Orthorhombic NaCrGa4O8 from first principles

The starting structure is that of LiGa5O8 (Pmna), with the Ga on one of its sites replaced by Cr, and Li replaced by Na.

Method
VASP relaxed the atoms and the lattice in PBE+U, with PBE PAW potentials (O, Na_pv, Cr_pv, Ga_d), a 520 eV cutoff, Gaussian smearing of 0.05 eV, U = 3.7 eV on Cr d and 4×4×3 k-points along the computed cell's own vectors. r2SCAN was run once at that geometry, with no U, from the same starting spins. Its potential for Cr has the 3p shell in the core. The spins are collinear and spin–orbit coupling is left out, so no moment has an orbital part. An atom's moment is the part within a sphere round it, so the atoms' moments needn't add up to the cell's. In a test, such moments on V to Ni lay typically 0.2 to 0.4 μB from measured ordered moments. In a test, a search of spin orders like the one below ended with antiparallel spins for three in four known antiferromagnets, and with parallel ones for seven in eight ferromagnets.

Computing times, on virtual CPUs of a shared server
Method | k-points | Work | Runs | Total CPU time
PBE+U (VASP) | 4×4×3 | 1 cell of 28 atoms, relaxed | 3 | 1.9 h
r2SCAN (VASP) | 4×4×3 | 1 cell of 28 atoms, fixed geometry | 1 | 77 min
A total includes any relaxation, mostly from another method's geometry, and further runs for band edges, spin states, other properties or references, whose cells and meshes can differ.

The PBE+U formation energy is against the pure elements, each relaxed by the same method but with no U on Cr. It includes the fitted corrections of Wang et al. (2021) that the Materials Project uses: −0.687 eV for each O and −1.999 eV for each Cr. In a test on known compounds, such values lay typically 0.05 eV per atom from measured enthalpies, and over 0.18 in one case of ten. It doesn't show whether the crystal is stable against other compounds.

Structure
The crystal is orthorhombic (Pmna). Its 28-atom cell in extended XYZ format, in Å:
28
Lattice="6.0439 0 0 0 5.9681 0 0 0 8.38" pbc="T T T"
O 0 5.888 6.21
O 4.501 1.356 0.127
O 3.022 2.888 2.258
O 1.479 4.612 4.317
O 3.022 3.08 6.122
O 4.565 1.356 4.063
O 0 0.08 2.17
O 1.543 4.612 8.253
O 1.479 1.356 4.063
O 3.022 5.888 6.36
O 4.501 4.612 8.253
O 0 2.888 1.932
O 1.543 1.356 0.127
O 0 3.08 6.448
O 4.565 4.612 4.317
O 3.022 0.08 2.02
Na 3.022 2.984 0
Na 0 2.984 4.19
Cr 0 0 4.19
Cr 3.022 0 0
Ga 0 4.529 0.949
Ga 4.533 1.566 2.095
Ga 1.511 4.402 6.285
Ga 0 1.439 7.431
Ga 3.022 4.529 3.241
Ga 4.533 4.402 6.285
Ga 1.511 1.566 2.095
Ga 3.022 1.439 5.139

Spin moments in μB, in the same order of atoms:
PBE+U: −0.01 −0.01 0.00 −0.01 0.00 −0.01 −0.01 −0.01 −0.01 −0.01 −0.01 0.00 −0.01 0.00 −0.01 −0.01 0.00 0.00 2.94 2.94 0.01 0.01 0.01 0.01 0.01 0.01 0.01 0.01
r2SCAN: −0.01 0.00 0.00 0.00 0.00 0.00 −0.01 0.00 0.00 −0.01 0.00 0.00 0.00 0.00 0.00 −0.01 0.00 0.00 2.88 2.88 0.01 0.01 0.01 0.01 0.01 0.01 0.01 0.01

Results
Property | Method and value
Net spin moment of the 28-atom cell | PBE+U gives 6.00 μB, r2SCAN gives 6.00 μB
Formation energy | PBE+U gives −2.232 eV/atom
Volume | PBE+U gives 10.80 Å³ per atom

In PBE+U the state given has parallel spins, and a gap at the computed k-points. Its spins started with sizes of 4 μB on Cr. The crystal was first relaxed from a start with parallel spins, and one other pattern of signs was then tried at that geometry. The first state is the one given. The other had antiparallel spins that cancel, and lay within 1 meV per atom of Cr of it, above or below. So small a difference leaves the true order open. The relaxation kept the symmetry of the atoms and their starting spins. Any distortions of under 0.02 Å were then averaged out.